Crystal record: Sc4SnN2Se (P-6m2)

Sc4SnN2Se was modelled from Sc4SnC2Se (P-6m2) by replacing C by N.

We optimised the atoms and lattice with plane-wave r2SCAN, keeping the symmetry. We then ran the hybrid HISS on the result. For comparison we relaxed it with PBEsol.

Computing times, on virtual CPUs of a shared AMD EPYC server
Method | k-points | One run
r2SCAN | 13×13×3 | 50 s on 1 CPU
PBEsol | 13×13×3 | 28 s on 1 CPU
r2SCAN+SOC | 13×13×3 | 1.9 min on 1 CPU
HISS | 11×11×3 | 58 s on 6 CPUs
One run is the wall time to compute the 8-atom cell from scratch, at fixed geometry with those k-points, plus any analysis of its bands, orbitals and charges, which differs between methods.

The resistivity is only the part that phonons cause in a perfect, ordered crystal, by the Boltzmann equation with harmonic phonons and no thermal expansion. In tests, half of 74 compounds measured 1.1 to 2 times r2SCAN's value, or 1.2 to 2.1 times PBEsol's, in part from their defects. A quarter measured more, carbides often several times as much, and a few about a third less than was computed. The mean over directions is the inverse of the mean conductivity, and is near a polycrystal's value. HISS tends to make a metal's bands too wide and its moments too large, so a GGA is often nearer to measurement. HISS is a doubly range-separated hybrid on PBE, with exact exchange only at middle range. The density of states is a broadened average over interpolated bands, and can be 20% or more from the value at the Fermi level itself.

Hexagonal, P-6m2 (No. 187), with a = 3.359 Å, c = 13.251 Å
N 2h (1/3, 2/3, 0.2694)
Sc 2i (2/3, 1/3, 0.3582), 2g (0, 0, 0.1807)
Se 1b (0, 0, 1/2)
Sn 1e (2/3, 1/3, 0)

At 0 K, r2SCAN finds no imaginary vibration in a supercell of 256 atoms.

Property | Method and value
Formation energy (eV/atom) | r2SCAN gives −1.678, PBEsol gives −1.627
Volume per atom (Å³) | r2SCAN gives 16.19, PBEsol gives 15.76
Resistivity from phonons at 300 K (mean over directions), in μΩ cm | r2SCAN gives 27.8, PBEsol gives 21.3
Bulk modulus (GPa) | PBEsol gives 125
Density of states at E_F (states/eV per atom) | r2SCAN gives 0.35, HISS gives 0.28, PBEsol gives 0.35

It has no band gap in r2SCAN, and the states at the Fermi level are mainly Sc d. It has none in HISS either.